Relaxed structures: NbWCo10

In NbWCo10 at 1.5 GPa, every W atom was replaced by Ti, Mo or Ta. Each began in the structure of NbWCo10, and the atoms and the lattice relaxed at 1.5 GPa within its symmetry.

NbTiCo10 (P312), at 1.5 GPa, spin-polarized, relaxed in r2SCAN (VASP) (doubtful):
{"group": "P312", "cell": {"a": 4.39, "c": 8.248}, "sites": [["Co", "1a", 0, 0, 0], ["Co", "1c", "1/3", "2/3", 0], ["Co", "1d", "1/3", "2/3", 0.5], ["Co", "1f", "2/3", "1/3", 0.5], ["Co", "6l", 0.0074, 0.3449, 0.2473], ["Nb", "1b", 0, 0, 0.5], ["Ti", "1e", "2/3", "1/3", 0]]}

NbTiCo10 (P312), at 1.5 GPa, spin-polarized, relaxed in PBEsol (VASP):
{"group": "P312", "cell": {"a": 4.344, "c": 8.073}, "sites": [["Co", "1a", 0, 0, 0], ["Co", "1c", "1/3", "2/3", 0], ["Co", "1d", "1/3", "2/3", 0.5], ["Co", "1f", "2/3", "1/3", 0.5], ["Co", "6l", 0.0068, 0.3441, 0.2475], ["Nb", "1b", 0, 0, 0.5], ["Ti", "1e", "2/3", "1/3", 0]]}

NbMoCo10 (P312), at 1.5 GPa, spin-polarized, relaxed in r2SCAN (VASP):
{"group": "P312", "cell": {"a": 4.39, "c": 8.263}, "sites": [["Co", "1a", 0, 0, 0], ["Co", "1c", "1/3", "2/3", 0], ["Co", "1d", "1/3", "2/3", 0.5], ["Co", "1f", "2/3", "1/3", 0.5], ["Co", "6l", 0.0081, 0.3457, 0.2478], ["Mo", "1e", "2/3", "1/3", 0], ["Nb", "1b", 0, 0, 0.5]]}

NbMoCo10 (P312), at 1.5 GPa, spin-polarized, relaxed in PBEsol (VASP):
{"group": "P312", "cell": {"a": 4.347, "c": 8.09}, "sites": [["Co", "1a", 0, 0, 0], ["Co", "1c", "1/3", "2/3", 0], ["Co", "1d", "1/3", "2/3", 0.5], ["Co", "1f", "2/3", "1/3", 0.5], ["Co", "6l", 0.0073, 0.3452, 0.2481], ["Mo", "1e", "2/3", "1/3", 0], ["Nb", "1b", 0, 0, 0.5]]}

NbTaCo10 (P312), at 1.5 GPa, spin-polarized, relaxed in r2SCAN (VASP):
{"group": "P312", "cell": {"a": 4.416, "c": 8.286}, "sites": [["Co", "1a", 0, 0, 0], ["Co", "1c", "1/3", "2/3", 0], ["Co", "1d", "1/3", "2/3", 0.5], ["Co", "1f", "2/3", "1/3", 0.5], ["Co", "6l", 0.0109, 0.3453, 0.25], ["Nb", "1b", 0, 0, 0.5], ["Ta", "1e", "2/3", "1/3", 0]]}

NbTaCo10 (P312), at 1.5 GPa, spin-polarized, relaxed in PBEsol (VASP):
{"group": "P312", "cell": {"a": 4.373, "c": 8.128}, "sites": [["Co", "1a", 0, 0, 0], ["Co", "1c", "1/3", "2/3", 0], ["Co", "1d", "1/3", "2/3", 0.5], ["Co", "1f", "2/3", "1/3", 0.5], ["Co", "6l", 0.0106, 0.3443, 0.2502], ["Nb", "1b", 0, 0, 0.5], ["Ta", "1e", "2/3", "1/3", 0]]}
